Relaxed structures: Pb5S2Se2Te

In Pb5S2Se2Te, every Pb atom was replaced by Ge or Sn. Each began in the structure of Pb5S2Se2Te, and the atoms and the lattice relaxed within its symmetry.

Pb5S2Se2Te (R3m), relaxed in LDA (CP2K):
{"group": "R3m", "cell": {"a": 4.241, "c": 51.846}, "sites": [["Pb", "3a", 0, 0, 0.0028], ["Pb", "3a", 0, 0, 0.1936], ["Pb", "3a", 0, 0, 0.4031], ["Pb", "3a", 0, 0, 0.6026], ["Pb", "3a", 0, 0, 0.7984], ["S", "3a", 0, 0, 0.1005], ["S", "3a", 0, 0, 0.496], ["Se", "3a", 0, 0, 0.3024], ["Se", "3a", 0, 0, 0.7026], ["Te", "3a", 0, 0, 0.898]]}

Ge5S2Se2Te (R3m), relaxed in LDA (CP2K):
{"group": "R3m", "cell": {"a": 3.88, "c": 48.948}, "sites": [["Ge", "3a", 0, 0, 0.0055], ["Ge", "3a", 0, 0, 0.196], ["Ge", "3a", 0, 0, 0.4059], ["Ge", "3a", 0, 0, 0.6053], ["Ge", "3a", 0, 0, 0.8009], ["S", "3a", 0, 0, 0.0976], ["S", "3a", 0, 0, 0.4928], ["Se", "3a", 0, 0, 0.3], ["Se", "3a", 0, 0, 0.7004], ["Te", "3a", 0, 0, 0.8956]]}

Sn5S2Se2Te (R3m), relaxed in LDA (CP2K):
{"group": "R3m", "cell": {"a": 4.167, "c": 50.905}, "sites": [["S", "3a", 0, 0, 0.5049], ["S", "3a", 0, 0, 0.9001], ["Se", "3a", 0, 0, 0.2977], ["Se", "3a", 0, 0, 0.6981], ["Sn", "3a", 0, 0, 0.201], ["Sn", "3a", 0, 0, 0.3968], ["Sn", "3a", 0, 0, 0.5961], ["Sn", "3a", 0, 0, 0.806], ["Sn", "3a", 0, 0, 0.9965], ["Te", "3a", 0, 0, 0.1027]]}

Sn5S2Se2Te (R3m), held on the lattice of Pb5S2Se2Te, relaxed in PBEsol (our DFT code):
{"group": "R3m", "cell": {"a": 4.305, "c": 52.701}, "sites": [["S", "3a", 0, 0, 0.5064], ["S", "3a", 0, 0, 0.9019], ["Se", "3a", 0, 0, 0.2994], ["Se", "3a", 0, 0, 0.6997], ["Sn", "3a", 0, 0, 0.1994], ["Sn", "3a", 0, 0, 0.3954], ["Sn", "3a", 0, 0, 0.5947], ["Sn", "3a", 0, 0, 0.8043], ["Sn", "3a", 0, 0, 0.9952], ["Te", "3a", 0, 0, 0.1036]]}

Sn5S2Se2Te (R3m), held on the lattice of Pb5S2Se2Te, relaxed in LDA (CP2K):
{"group": "R3m", "cell": {"a": 4.241, "c": 51.843}, "sites": [["S", "3a", 0, 0, 0.5062], ["S", "3a", 0, 0, 0.9016], ["Se", "3a", 0, 0, 0.2991], ["Se", "3a", 0, 0, 0.6994], ["Sn", "3a", 0, 0, 0.1997], ["Sn", "3a", 0, 0, 0.3955], ["Sn", "3a", 0, 0, 0.595], ["Sn", "3a", 0, 0, 0.8046], ["Sn", "3a", 0, 0, 0.9953], ["Te", "3a", 0, 0, 0.1035]]}
